Relaxed structures: HfSnSi2O8

One point defect at a time was put into HfSnSi2O8: O vacancy (next to 2 Si); Hf-on-Si antisite. The perfect cell has 24 atoms. Its lattice was held, and the atoms relaxed.

HfSnSi2O8 (Cmmm), relaxed in HSE06:
{"group": "Cmmm", "cell": {"a": 6.301, "b": 6.461, "c": 5.871}, "sites": [["Hf", "2b", 0, 0.5, 0], ["O", "4i", 0, 0.1769, 0], ["O", "4j", 0, 0.1786, 0.5], ["O", "8o", 0.222, 0.5, 0.2506], ["Si", "4k", 0, 0, 0.2507], ["Sn", "2c", 0, 0.5, 0.5]]}

A neutral O vacancy (next to 2 Si) in HfSnSi2O8 (Cmmm), 24-atom cell, relaxed in HSE06:
{"group": "Imm2", "cell": {"a": 6.301, "b": 11.742, "c": 6.461}, "sites": [["Hf", "2a", 0, 0, 0.4847], ["Hf", "2b", 0, 0.5, 0.4979], ["O", "2a", 0, 0, 0.8255], ["O", "2b", 0, 0.5, 0.1765], ["O", "2b", 0, 0.5, 0.8235], ["O", "4d", 0, 0.2481, 0.8221], ["O", "4d", 0, 0.2587, 0.1794], ["O", "8e", 0.2204, 0.1245, 0.4931], ["O", "8e", 0.2231, 0.3754, 0.5101], ["Si", "4d", 0, 0.1279, 0.9988], ["Si", "4d", 0, 0.3761, 0.0007], ["Sn", "4d", 0, 0.2503, 0.4998]]}

A neutral O vacancy (next to 2 Si) in HfSnSi2O8 (Cmmm), 24-atom cell, relaxed in PBEsol:
{"group": "Imm2", "cell": {"a": 6.337, "b": 11.756, "c": 6.471}, "sites": [["Hf", "2a", 0, 0, 0.4953], ["Hf", "2b", 0, 0.5, 0.5055], ["O", "2a", 0, 0, 0.1751], ["O", "2a", 0, 0, 0.8205], ["O", "2b", 0, 0.5, 0.8244], ["O", "4d", 0, 0.2404, 0.1774], ["O", "4d", 0, 0.2515, 0.8215], ["O", "8e", 0.2204, 0.3763, 0.49], ["O", "8e", 0.2246, 0.1231, 0.5119], ["Si", "4d", 0, 0.1231, 0.9964], ["Si", "4d", 0, 0.37, 0.0037], ["Sn", "4d", 0, 0.2491, 0.4978]]}

A neutral O vacancy (next to 2 Si) in HfSnSi2O8 (Cmmm), 24-atom cell, relaxed in r2SCAN:
{"group": "Imm2", "cell": {"a": 6.312, "b": 11.758, "c": 6.467}, "sites": [["Hf", "2a", 0, 0, 0.4898], ["Hf", "2b", 0, 0.5, 0.4975], ["O", "2a", 0, 0, 0.8237], ["O", "2b", 0, 0.5, 0.1765], ["O", "2b", 0, 0.5, 0.8225], ["O", "4d", 0, 0.2479, 0.8219], ["O", "4d", 0, 0.2593, 0.1795], ["O", "8e", 0.2208, 0.1243, 0.4919], ["O", "8e", 0.2238, 0.3759, 0.5107], ["Si", "4d", 0, 0.1281, 0], ["Si", "4d", 0, 0.3763, 0.9999], ["Sn", "4d", 0, 0.2505, 0.4997]]}

A neutral Hf-on-Si antisite in HfSnSi2O8 (Cmmm), 24-atom cell, relaxed in HSE06:
24
Lattice="0 6.301 0 -6.4615 0 0 3.2307 -3.1505 5.8709" pbc="T T T"
Hf -6.307 3.155 0.035
Hf -3.36 0.005 0.076
O -4.336 3.155 0.218
O -1.939 3.155 0.343
Si -0.047 0.005 1.397
O -3.216 1.417 1.505
O -0.003 1.749 1.456
O -0.003 4.562 1.456
O -3.216 4.893 1.505
Si -3.223 3.155 1.597
O 1.277 0.005 2.641
O -1.136 0.005 2.794
Sn -3.117 0.005 2.918
Sn -0.097 3.155 2.894
O -4.454 3.155 2.979
O -2.165 3.155 3.036
O -0.118 -1.888 4.399
O -3.397 -1.34 4.402
Hf 0.363 0.005 4.431
O -3.397 1.35 4.402
O -0.118 1.898 4.399
Si -3.365 3.155 4.413
O -2.197 3.155 5.799
O 1.996 3.155 5.842

A neutral Hf-on-Si antisite in HfSnSi2O8 (Cmmm), 24-atom cell, relaxed in PBEsol:
24
Lattice="0 6.337 0 -6.4713 0 0 3.2356 -3.1685 5.8782" pbc="T T T"
Hf -6.303 3.173 0.035
Hf -3.372 0.005 0.076
O -4.334 3.173 0.203
O -1.93 3.173 0.36
Si -0.048 0.005 1.399
O 0.001 1.757 1.445
O 0.001 4.59 1.445
O -3.222 1.426 1.495
O -3.222 4.921 1.495
Si -3.226 3.173 1.594
O 1.28 0.005 2.637
O -1.123 0.005 2.815
Sn -3.11 0.005 2.921
Sn -0.101 3.173 2.899
O -4.465 3.173 2.975
O -2.176 3.173 3.049
O -0.111 -1.89 4.411
O -3.437 -1.343 4.417
Hf 0.405 0.005 4.444
O -3.437 1.353 4.417
O -0.111 1.9 4.411
Si -3.384 3.173 4.423
O -2.202 3.173 5.797
O 1.987 3.173 5.856

A neutral Hf-on-Si antisite in HfSnSi2O8 (Cmmm), 24-atom cell, relaxed in r2SCAN:
24
Lattice="0 6.3123 0 -6.467 0 0 3.2335 -3.1562 5.8788" pbc="T T T"
Hf -6.307 3.161 0.035
Hf -3.364 0.005 0.076
O -4.34 3.161 0.215
O -1.937 3.161 0.348
Si -0.048 0.005 1.4
O -3.22 1.421 1.504
O -0.002 1.75 1.453
O -0.002 4.572 1.453
O -3.22 4.901 1.504
Si -3.225 3.161 1.596
O 1.28 0.005 2.644
O -1.134 0.005 2.801
Sn -3.117 0.005 2.922
Sn -0.098 3.161 2.898
O -4.461 3.161 2.981
O -2.168 3.161 3.042
O -0.116 -1.888 4.407
O -3.408 -1.344 4.411
Hf 0.378 0.005 4.44
O -3.408 1.353 4.411
O -0.116 1.897 4.407
Si -3.371 3.161 4.421
O -2.198 3.161 5.805
O 1.993 3.161 5.851
